Orthorhombic Fe3IrPt3Ni5 from first principles

Fe3IrPt3Ni5 was built from Fe3CoPt3Ni5 (Pmmm; itself made from Ni3Fe by substitution) by replacing Co by Ir.

How was it computed?
Our DFT code relaxed the cell in PBEsol, with our DFT code's soft PAW datasets, plane waves to 420 eV, Gaussian smearing of 0.1 eV. That geometry also served for r2SCAN (VASP). A copy was also relaxed with the machine-learned potential MACE-MPA-0.

Computing times, on virtual CPUs of a shared Intel Xeon (Granite Rapids) server
Method | k-points | One run
PBEsol (our DFT code) | 8×8×3 | 88 s on 8 CPUs
r2SCAN (VASP) | 8×8×3 | not given
MACE-MPA-0 | n/a | under 1 s on 1 CPU
One run is the wall time to compute the 12-atom cell from scratch, at fixed geometry with those k-points, plus any analysis of its bands, orbitals and charges, which differs between methods.

The density of states is a broadened average over interpolated bands, and can be 20% or more from the value at the Fermi level itself. Bulk Fe3IrPt3Ni5 was computed with parallel spins. At its relaxed geometry under PBEsol, one antiparallel start ends within 15 meV per magnetic atom, so the true order is left open.

Where are the atoms?
data_Fe3IrPt3Ni5
_symmetry_space_group_name_H-M 'Pmmm'
_symmetry_Int_Tables_number 47
_cell_length_a 3.716
_cell_length_b 3.722
_cell_length_c 10.674
_cell_angle_alpha 90
_cell_angle_beta 90
_cell_angle_gamma 90
loop_
_atom_site_label
_atom_site_fract_x
_atom_site_fract_y
_atom_site_fract_z
Fe1 0 0 0.1842
Fe2 0 0 0.5
Ir1 0.5 0 0
Ni1 0.5 0 0.3502
Ni2 0 0.5 0.3498
Ni3 0.5 0.5 0.5
Pt1 0.5 0.5 0.1856
Pt2 0 0.5 0

What does the calculation predict?
Formation energy (eV/atom): PBEsol gives −0.064, MACE-MPA-0 gives −0.094
Spin moment per atom (μB): PBEsol gives 1.14, r2SCAN gives 1.28
Volume per atom (Å³): PBEsol gives 12.30, MACE-MPA-0 gives 12.92
Bulk modulus (GPa): MACE-MPA-0 gives 221
Density of states within 0.4 eV of E_F (states/eV per atom): PBEsol gives 1.03, r2SCAN gives 0.70

It has no band gap in PBEsol, and the states at the Fermi level are mainly Ni d and Fe d.

What is known of its stability?
At 0 K, MACE-MPA-0 finds no imaginary vibration in a supercell of 48 atoms.